Relaxed structures: InGaSb2

One point defect at a time was put into InGaSb2: Ga vacancy; Sb-on-In antisite. The perfect cell has 36 atoms. Its lattice was held, and the atoms relaxed.

A neutral Ga vacancy in InGaSb2 (Cm), 36-atom cell, relaxed in PBEsol:
35
Lattice="-0.1545 8.586 -5.4881 -0.1545 -8.586 -5.4881 -9.3122 0 5.5254" pbc="T T T"
Sb -1.919 0 -8.29
In -2.128 -2.881 -7.546
In -2.128 2.881 -7.546
In -5.741 0 -6.869
Sb -3.265 -5.743 -5.248
Sb -6.399 -2.838 -5.246
Sb -9.499 0 -5.159
Sb -3.281 0 -5.212
Ga -0.442 0 -5.238
Sb -6.399 2.838 -5.246
Sb -3.265 5.743 -5.248
Ga -0.462 -5.734 -5.033
Ga -3.596 -2.886 -5.014
Ga -3.596 2.886 -5.014
Ga -0.462 5.734 -5.033
Sb -5.004 -5.845 -2.774
Sb -8.142 -2.877 -2.795
Sb -1.821 -2.821 -2.801
Sb -4.928 0 -2.763
Sb -1.821 2.821 -2.801
Sb -8.142 2.877 -2.795
Sb -5.004 5.845 -2.774
In -8.051 0 -2.22
In -5.076 -2.93 -2.097
In -5.076 2.93 -2.097
In -8.272 -5.74 -2.016
In -8.272 5.74 -2.016
In -2.039 0 -1.819
Sb -9.402 -2.861 0.24
Sb -9.402 2.861 0.24
Sb -6.283 0 0.283
Ga -6.581 -2.924 0.463
Ga -6.581 2.924 0.463
Ga -3.549 0 0.726
Sb -8.069 0 2.623

A neutral Sb-on-In antisite in InGaSb2 (Cm), 36-atom cell, relaxed in PBEsol:
36
Lattice="-0.1545 8.586 -5.4881 -0.1545 -8.586 -5.4881 -9.3122 0 5.5254" pbc="T T T"
Sb -1.998 0 -8.298
In -2.12 -2.863 -7.503
In -5.257 0 -7.531
In -2.12 2.863 -7.503
Sb -3.219 0 -5.255
Sb -3.258 -5.714 -5.23
Sb -6.395 -2.855 -5.21
Sb -9.565 0 -5.228
Sb -6.395 2.855 -5.21
Sb -3.258 5.714 -5.23
Ga -6.758 0 -5.073
Ga -0.461 -5.726 -5.019
Ga -3.594 -2.86 -5.021
Ga -0.436 0 -5.037
Ga -3.594 2.86 -5.021
Ga -0.461 5.726 -5.019
Sb -5.012 -5.708 -2.762
Sb -1.877 -2.859 -2.779
Sb -5.021 0 -2.833
Sb -1.877 2.859 -2.779
Sb -5.012 5.708 -2.762
Sb -8.18 -2.907 -2.747
Sb -8.18 2.907 -2.747
In -8.293 -5.762 -1.965
In -5.135 -2.844 -1.998
Sb -8.285 0 -1.954
In -1.99 0 -2.017
In -5.135 2.844 -1.998
In -8.293 5.762 -1.965
Sb -9.404 -2.879 0.303
Sb -6.234 0 0.274
Sb -9.404 2.879 0.303
Ga -6.599 -2.877 0.497
Ga -3.432 0 0.464
Ga -6.599 2.877 0.497
Sb -8.009 0 2.693
